Hf3TaSiGe (Aem2)

This crystal was built from Hf3TaSi2 (Fmm2) by replacing 50% of the Si by Ge in an ordered pattern, then rearranging the Si and Ge atoms into a pattern of space group Aem2.

Method
r2SCAN: meta-GGA DFT (our DFT code), gave the structure
HSE06: hybrid DFT (our DFT code), at the r2SCAN geometry
PET-OMat-S: machine-learned potential, relaxed for itself

Computing times, on virtual CPUs of a shared AMD EPYC server
Method | k-points | One run
r2SCAN (our DFT code) | 7×7×4 | 3.8 min on 1 CPU
r2SCAN (GPAW) | 7×7×4 | not given
TPSS (VASP) | 7×7×4 | not given
HSE06 (our DFT code) | 7×7×4 | 2 min on 12 CPUs
HSE03+SOC (our DFT code) | 7×7×4 | 19 min on 16 CPUs
PET-OMat-S | n/a | under 1 s on 1 CPU
One run is the wall time to compute the 12-atom cell from scratch, at fixed geometry with those k-points, plus any analysis of its bands, orbitals and charges, which differs between methods.

HSE06 tends to make a metal's bands too wide and its moments too large, so a GGA is often nearer to measurement. The density of states is a broadened average over interpolated bands, and can be 20% or more from the value at the Fermi level itself. The k-mesh alone can make changes of about 3% in the density of states, so its trend here is hardly resolved.

Structure
The crystal is orthorhombic (Aem2). Its primitive cell in extended XYZ format, in Å:
12
Lattice="5.213 0.0033 0 2.6065 0.0016 -4.6048 -0.0057 9.0447 0" pbc="T T T"
Si 3.908 2.264 -3.727
Si 6.515 2.265 -3.727
Ge 6.512 6.788 -3.729
Ge 3.905 6.786 -3.729
Hf 5.213 0.03 -0.008
Hf 2.604 4.497 -0.008
Hf 2.606 1.449 -1.44
Hf 5.209 5.949 -1.438
Hf 5.211 3.078 -1.44
Hf 2.602 7.623 -1.438
Ta 5.213 0.04 -2.875
Ta 2.604 4.487 -2.875

Properties
Method | Formation energy (eV/atom) | Volume per atom (Å³) | Bulk modulus (GPa) | Density of states within 0.4 eV of E_F (states/eV per atom)
r2SCAN | −0.688 | 18.09 | n/a | 0.38
HSE06 | n/a | n/a | n/a | 0.33
PET-OMat-S | −0.618 | 18.36 | 148 | n/a

It has no band gap in r2SCAN, and the states at the Fermi level are mainly Hf d and Ta d. It has none in HSE06 or HSE03+SOC either.

Stability
At 0 K, PET-OMat-S finds no imaginary vibration in a supercell of 48 atoms.